Relaxed structures: Y3Pd12Ag

One point defect at a time was put into Y3Pd12Ag: Y vacancy (site 1 of 2); Pd vacancy (site 1 of 5). The perfect cell has 32 atoms. Its lattice was held, and the atoms relaxed.

Y3Pd12Ag (P4/mmm), relaxed in r2SCAN:
{"group": "P4/mmm", "cell": {"a": 4.075, "c": 16.159}, "sites": [["Ag", "1b", 0, 0, 0.5], ["Pd", "1c", 0.5, 0.5, 0], ["Pd", "1d", 0.5, 0.5, 0.5], ["Pd", "2h", 0.5, 0.5, 0.2541], ["Pd", "4i", 0, 0.5, 0.1269], ["Pd", "4i", 0, 0.5, 0.3806], ["Y", "1a", 0, 0, 0], ["Y", "2g", 0, 0, 0.2551]]}

Y3Pd12Ag (P4/mmm), relaxed in PBEsol:
{"group": "P4/mmm", "cell": {"a": 4.031, "c": 16.05}, "sites": [["Ag", "1b", 0, 0, 0.5], ["Pd", "1c", 0.5, 0.5, 0], ["Pd", "1d", 0.5, 0.5, 0.5], ["Pd", "2h", 0.5, 0.5, 0.2545], ["Pd", "4i", 0, 0.5, 0.1271], ["Pd", "4i", 0, 0.5, 0.381], ["Y", "1a", 0, 0, 0], ["Y", "2g", 0, 0, 0.2548]]}

A neutral Y vacancy (site 1 of 2) in Y3Pd12Ag (P4/mmm), 32-atom cell, relaxed in r2SCAN:
{"group": "I4/mmm", "cell": {"a": 5.762, "c": 32.318}, "sites": [["Ag", "4e", 0, 0, 0.2492], ["Pd", "4c", 0, 0.5, 0], ["Pd", "4d", 0, 0.5, 0.25], ["Pd", "8g", 0, 0.5, 0.1245], ["Pd", "16m", 0.2414, 0.2414, 0.0602], ["Pd", "16m", 0.2475, 0.2475, 0.3109], ["Y", "2b", 0, 0, 0.5], ["Y", "4e", 0, 0, 0.1271], ["Y", "4e", 0, 0, 0.3775]]}

A neutral Y vacancy (site 1 of 2) in Y3Pd12Ag (P4/mmm), 32-atom cell, relaxed in PBEsol:
{"group": "I4/mmm", "cell": {"a": 5.7, "c": 32.1}, "sites": [["Ag", "4e", 0, 0, 0.2493], ["Pd", "4c", 0, 0.5, 0], ["Pd", "4d", 0, 0.5, 0.25], ["Pd", "8g", 0, 0.5, 0.1249], ["Pd", "16m", 0.2416, 0.2416, 0.0602], ["Pd", "16m", 0.2478, 0.2478, 0.3107], ["Y", "2b", 0, 0, 0.5], ["Y", "4e", 0, 0, 0.1269], ["Y", "4e", 0, 0, 0.3774]]}

A neutral Pd vacancy (site 1 of 5) in Y3Pd12Ag (P4/mmm), 32-atom cell, relaxed in r2SCAN:
{"group": "I4/mmm", "cell": {"a": 5.762, "c": 32.318}, "sites": [["Ag", "4d", 0, 0.5, 0.25], ["Pd", "2b", 0, 0, 0.5], ["Pd", "4e", 0, 0, 0.1263], ["Pd", "4e", 0, 0, 0.2494], ["Pd", "4e", 0, 0, 0.3737], ["Pd", "16m", 0.2483, 0.2483, 0.0629], ["Pd", "16m", 0.2488, 0.2488, 0.31], ["Y", "4c", 0, 0.5, 0], ["Y", "8g", 0, 0.5, 0.1277]]}

A neutral Pd vacancy (site 1 of 5) in Y3Pd12Ag (P4/mmm), 32-atom cell, relaxed in PBEsol:
{"group": "I4/mmm", "cell": {"a": 5.7, "c": 32.1}, "sites": [["Ag", "4d", 0, 0.5, 0.25], ["Pd", "2b", 0, 0, 0.5], ["Pd", "4e", 0, 0, 0.1266], ["Pd", "4e", 0, 0, 0.2496], ["Pd", "4e", 0, 0, 0.3732], ["Pd", "16m", 0.2487, 0.2487, 0.0631], ["Pd", "16m", 0.2493, 0.2493, 0.3096], ["Y", "4c", 0, 0.5, 0], ["Y", "8g", 0, 0.5, 0.1275]]}
